Trigonal Pb2ZnSTe2 from first principles

Pb2ZnSTe2 was derived from Pb2SnSTe2 (P-3m1; itself made from PbTe by substitution) by replacing Sn by Zn.

VASP relaxed the cell in PBEsol, with PBE PAW potentials (S, Zn, Te, Pb_d), a 450 eV cutoff, Gaussian smearing of 0.1 eV. A copy was also relaxed with the machine-learned potential PET-OMAD-S.

Computing times, on virtual CPUs of a shared Intel Xeon server
Method | k-points | One run
PBEsol (VASP) | 10×10×4 | 2 min on 1 CPU
PET-OMAD-S | n/a | under 1 s on 1 CPU
One run is the wall time to compute the 6-atom cell from scratch, at fixed geometry with those k-points, plus any analysis of its bands, orbitals and charges, which differs between methods.

A machine-learned potential finds that this structure, once disturbed, distorts and gains at least 64 meV per atom. The formation energy's elemental references include the S8 molecule. The density of states is a broadened average over interpolated bands, and can be 20% or more from the value at the Fermi level itself.

Property | Method and value
Formation energy (eV/atom) | PBEsol gives −0.338, PET-OMAD-S gives −0.352
Volume per atom (Å³) | PBEsol gives 27.00, PET-OMAD-S gives 26.98
Bulk modulus (GPa) | PBEsol gives 55, PET-OMAD-S gives 51
Density of states at E_F (states/eV per atom) | PBEsol gives 0.03
Shear modulus (GPa) | PBEsol gives 18, PET-OMAD-S gives 22
Debye temperature from elasticity (K) | PBEsol gives 168, PET-OMAD-S gives 184
Highest phonon at Γ (cm⁻¹) | PBEsol gives 193, PET-OMAD-S gives 220

It has no band gap in PBEsol.

At 0 K, PBEsol finds no imaginary vibration at the zone centre.

The crystal is trigonal (P-3m1). Its primitive cell in POSCAR format:
Pb2ZnSTe2
1.0
4.2272 0 0
-2.1136 3.6608 0
0 0 10.4691
S Zn Te Pb
1 1 2 2
Direct
0 0 0.5
0 0 0
0.3333 0.6667 0.8562
0.6667 0.3333 0.1438
0.6667 0.3333 0.6572
0.3333 0.6667 0.3428